Relaxed structures: PtCu2Al2

In PtCu2Al2, every Pt atom was replaced by Ru, Rh or Ag. Each began in the structure of PtCu2Al2, and the atoms and the lattice relaxed within its symmetry.

PtCu2Al2 (P3m1), relaxed in AM05 (VASP):
{"group": "P3m1", "cell": {"a": 4.053, "c": 5.098}, "sites": [["Al", "1b", "1/3", "2/3", 0.84], ["Al", "1c", "2/3", "1/3", 0.4183], ["Cu", "1a", 0, 0, 0.1534], ["Cu", "1c", "2/3", "1/3", 0.9387], ["Pt", "1a", 0, 0, 0.6496]]}

PtCu2Al2 (P3m1), relaxed in HSE06 (our DFT code):
{"group": "P3m1", "cell": {"a": 4.091, "c": 5.145}, "sites": [["Al", "1b", "1/3", "2/3", 0.8181], ["Al", "1c", "2/3", "1/3", 0.4252], ["Cu", "1a", 0, 0, 0.1586], ["Cu", "1c", "2/3", "1/3", 0.9431], ["Pt", "1a", 0, 0, 0.655]]}

PtCu2Al2 (P3m1), relaxed in LDA (SIESTA):
{"group": "P3m1", "cell": {"a": 4.027, "c": 5.064}, "sites": [["Al", "1b", "1/3", "2/3", 0.8456], ["Al", "1c", "2/3", "1/3", 0.415], ["Cu", "1a", 0, 0, 0.1521], ["Cu", "1c", "2/3", "1/3", 0.9387], ["Pt", "1a", 0, 0, 0.6486]]}

RuCu2Al2 (P3m1), unstable to distortion according to a learned potential, relaxed in PBEsol (our DFT code):
{"group": "P3m1", "cell": {"a": 3.986, "c": 5.163}, "sites": [["Al", "1b", "1/3", "2/3", 0.8334], ["Al", "1c", "2/3", "1/3", 0.4204], ["Cu", "1a", 0, 0, 0.1588], ["Cu", "1c", "2/3", "1/3", 0.936], ["Ru", "1a", 0, 0, 0.6514]]}

RuCu2Al2 (P3m1), unstable to distortion according to a learned potential, relaxed in AM05 (VASP):
{"group": "P3m1", "cell": {"a": 3.989, "c": 5.16}, "sites": [["Al", "1b", "1/3", "2/3", 0.8328], ["Al", "1c", "2/3", "1/3", 0.4215], ["Cu", "1a", 0, 0, 0.1587], ["Cu", "1c", "2/3", "1/3", 0.9356], ["Ru", "1a", 0, 0, 0.6514]]}

RuCu2Al2 (P3m1), unstable to distortion according to a learned potential, relaxed in HSE06 (our DFT code):
{"group": "P3m1", "cell": {"a": 4.008, "c": 5.23}, "sites": [["Al", "1b", "1/3", "2/3", 0.8123], ["Al", "1c", "2/3", "1/3", 0.4325], ["Cu", "1a", 0, 0, 0.1614], ["Cu", "1c", "2/3", "1/3", 0.9407], ["Ru", "1a", 0, 0, 0.6531]]}

RuCu2Al2 (P3m1), unstable to distortion according to a learned potential, relaxed in LDA (SIESTA):
{"group": "P3m1", "cell": {"a": 3.954, "c": 5.13}, "sites": [["Al", "1b", "1/3", "2/3", 0.8361], ["Al", "1c", "2/3", "1/3", 0.4181], ["Cu", "1a", 0, 0, 0.1578], ["Cu", "1c", "2/3", "1/3", 0.9371], ["Ru", "1a", 0, 0, 0.6508]]}

RhCu2Al2 (P3m1), unstable to distortion according to a learned potential, relaxed in PBEsol (our DFT code):
{"group": "P3m1", "cell": {"a": 4.001, "c": 5.119}, "sites": [["Al", "1b", "1/3", "2/3", 0.8279], ["Al", "1c", "2/3", "1/3", 0.4215], ["Cu", "1a", 0, 0, 0.157], ["Cu", "1c", "2/3", "1/3", 0.9412], ["Rh", "1a", 0, 0, 0.6525]]}

RhCu2Al2 (P3m1), unstable to distortion according to a learned potential, relaxed in AM05 (VASP):
{"group": "P3m1", "cell": {"a": 4.003, "c": 5.115}, "sites": [["Al", "1b", "1/3", "2/3", 0.8268], ["Al", "1c", "2/3", "1/3", 0.4227], ["Cu", "1a", 0, 0, 0.1569], ["Cu", "1c", "2/3", "1/3", 0.941], ["Rh", "1a", 0, 0, 0.6526]]}

RhCu2Al2 (P3m1), unstable to distortion according to a learned potential, relaxed in HSE06 (our DFT code):
{"group": "P3m1", "cell": {"a": 4.016, "c": 5.206}, "sites": [["Al", "1b", "1/3", "2/3", 0.8076], ["Al", "1c", "2/3", "1/3", 0.4289], ["Cu", "1a", 0, 0, 0.1608], ["Cu", "1c", "2/3", "1/3", 0.9464], ["Rh", "1a", 0, 0, 0.6562]]}

RhCu2Al2 (P3m1), unstable to distortion according to a learned potential, relaxed in LDA (SIESTA):
{"group": "P3m1", "cell": {"a": 3.973, "c": 5.079}, "sites": [["Al", "1b", "1/3", "2/3", 0.831], ["Al", "1c", "2/3", "1/3", 0.4197], ["Cu", "1a", 0, 0, 0.156], ["Cu", "1c", "2/3", "1/3", 0.9415], ["Rh", "1a", 0, 0, 0.6518]]}

AgCu2Al2 (P3m1), relaxed in PBEsol (our DFT code):
{"group": "P3m1", "cell": {"a": 4.086, "c": 5.133}, "sites": [["Ag", "1a", 0, 0, 0.6318], ["Al", "1b", "1/3", "2/3", 0.974], ["Al", "1c", "2/3", "1/3", 0.3731], ["Cu", "1a", 0, 0, 0.1357], ["Cu", "1c", "2/3", "1/3", 0.8854]]}

AgCu2Al2 (P3m1), relaxed in AM05 (VASP):
{"group": "P3m1", "cell": {"a": 4.086, "c": 5.134}, "sites": [["Ag", "1a", 0, 0, 0.6321], ["Al", "1b", "1/3", "2/3", 0.9768], ["Al", "1c", "2/3", "1/3", 0.3718], ["Cu", "1a", 0, 0, 0.1359], ["Cu", "1c", "2/3", "1/3", 0.8833]]}

AgCu2Al2 (P3m1), relaxed in HSE06 (our DFT code):
{"group": "P3m1", "cell": {"a": 4.115, "c": 5.228}, "sites": [["Ag", "1a", 0, 0, 0.6293], ["Al", "1b", "1/3", "2/3", 0.9857], ["Al", "1c", "2/3", "1/3", 0.3681], ["Cu", "1a", 0, 0, 0.1342], ["Cu", "1c", "2/3", "1/3", 0.8828]]}

AgCu2Al2 (P3m1), relaxed in LDA (SIESTA):
{"group": "P3m1", "cell": {"a": 4.06, "c": 5.092}, "sites": [["Ag", "1a", 0, 0, 0.6325], ["Al", "1b", "1/3", "2/3", 0.9698], ["Al", "1c", "2/3", "1/3", 0.3755], ["Cu", "1a", 0, 0, 0.1362], ["Cu", "1c", "2/3", "1/3", 0.8859]]}
